Relaxed structures: NdNiSb2

Films of NdNiSb2 with (100) faces were cut to different thicknesses. Each has the bulk's composition, and bare surfaces. The in-plane lattice was held at the bulk's, and all atoms relaxed.

NdNiSb2 (P4/nmm), spin-polarized, relaxed in PBEsol (VASP) (doubtful):
{"group": "P4/nmm", "origin": 2, "cell": {"a": 4.326, "c": 9.558}, "sites": [["Nd", "2c", 0.25, 0.25, 0.7595], ["Ni", "2a", 0.25, 0.75, 0], ["Sb", "2b", 0.25, 0.75, 0.5], ["Sb", "2c", 0.25, 0.25, 0.1387]]}

NdNiSb2 (P4/nmm), spin-polarized, relaxed in PBEsol+U (our DFT code):
{"group": "P4/nmm", "origin": 2, "cell": {"a": 4.345, "c": 9.993}, "sites": [["Nd", "2c", 0.25, 0.25, 0.7567], ["Ni", "2a", 0.25, 0.75, 0], ["Sb", "2b", 0.25, 0.75, 0.5], ["Sb", "2c", 0.25, 0.25, 0.1287]]}

NdNiSb2 (P4/nmm), spin-polarized, relaxed in r2SCAN (our DFT code):
{"group": "P4/nmm", "origin": 2, "cell": {"a": 4.377, "c": 9.971}, "sites": [["Nd", "2c", 0.25, 0.25, 0.7568], ["Ni", "2a", 0.25, 0.75, 0], ["Sb", "2b", 0.25, 0.75, 0.5], ["Sb", "2c", 0.25, 0.25, 0.1282]]}

The (100) surface of NdNiSb2 (P4/nmm), 4.3 Å film, spin-polarized, relaxed in PBEsol (VASP):
8
Lattice="4.326 0 0 0 9.5594 0 0 0 15.1627" pbc="T T F"
Sb 2.163 8.52 6.052
Sb 0 4.781 6.591
Ni 0 0.022 6.821
Nd 2.163 2.184 6.844
Nd 0 7.375 8.319
Ni 2.163 9.537 8.341
Sb 2.163 4.779 8.571
Sb 0 1.04 9.111
